Hf2AsPO8 (Cm)

Hf2AsPO8 was derived from HfAsO4 (Cm) by replacing 50% of the As by P in an ordered pattern.

How was it computed?
We optimised the atoms and lattice with plane-wave r2SCAN in our DFT code, keeping the symmetry. We then ran the hybrid HSE06 (VASP) on the result. For comparison we relaxed it with PBEsol (our DFT code).

Computing times, on virtual CPUs of a shared AMD EPYC server
Method | k-points | One run
r2SCAN (our DFT code) | 5×5×4 | 92 s on 1 CPU
PBEsol (our DFT code) | 5×5×4 | 45 s on 1 CPU
r2SCAN (our DFT code, second run) | 5×5×4 | 50 s on 1 CPU
MN15-L (VASP) | 5×5×4 | not given
DD-RSH-CAM (VASP) | 3×3×2 | not given
HSE06 (VASP) | 3×3×2 | not given
HSE06+BSE (VASP) | 5×5×4 | not given
One run is the wall time to compute the 12-atom cell from scratch, at fixed geometry with those k-points, plus any analysis of its bands, orbitals and charges, which differs between methods. One run of DD-RSH-CAM (VASP) leaves out the run for its permittivity. The time of a method with +BSE in its name includes its semilocal bands and screening, but not the run whose gap it borrows.

The formation energy's elemental references include orthorhombic P.

Where are the atoms?
The crystal is monoclinic (Cm). Its primitive cell in POSCAR format:
Hf2AsPO8
1.0
4.3007 -3.2961 0.0147
4.3007 3.2961 0.0147
-2.1298 0 6.0398
O P As Hf
8 1 1 2
Direct
0.969 0.969 0.3122
0.7666 0.7666 0.8494
0.2861 0.2861 0.605
0.2595 0.2595 0.122
0.219 0.8454 0.719
0.8454 0.219 0.719
0.3276 0.679 0.0648
0.679 0.3276 0.0648
0.4507 0.4507 0.2144
0.0879 0.0879 0.5745
0.0026 0.0026 0.0065
0.5343 0.5343 0.8

What is known of its stability?
At 0 K, r2SCAN finds no imaginary vibration at the zone centre. Its r2SCAN energy of mixing from HfAsO4 and HfPO4 in the Cm structure is +119 meV/atom.

What does the calculation predict?
Property | r2SCAN | HSE06 | PBEsol
Band gap (eV) | 3.91 | 4.90 | 3.24
Formation energy (eV/atom) | −2.627 | n/a | −2.467
Volume per atom (Å³) | 14.29 | n/a | 14.28
Mean static permittivity | 10.2 | n/a | 10.8

In r2SCAN the gap is indirect; the valence edge is mainly O p and P p. The hybrid DD-RSH-CAM in the program VASP disagrees on the band gap, giving 6.46 eV. Excitons were added by the Bethe-Salpeter equation (HSE06+BSE, in VASP), on PBEsol bands moved rigidly to the gap of HSE06. In tests, such excitons' binding energies lay up to 35% above those of published calculations. The ions are held still. In a polar crystal their screening weakens the real binding, at times severalfold if it is well under 1 eV. The equation's k-mesh and limited bands can put its refractive index 5% off, or 10% near the absorption edge. HSE06's gap is often 1 to 3 eV too narrow in a wide-gap crystal, and about 1 eV in a thin film, which puts the excitons too low by as much, and an index up to 15% too high. In HSE06+BSE, the lowest direct exciton's binding energy is 0.66 eV, the lowest bright exciton's energy is 4.41 eV and the mean refractive index at 589 nm is 2.02. The binding energy counts from the smallest direct gap, and that exciton is bright.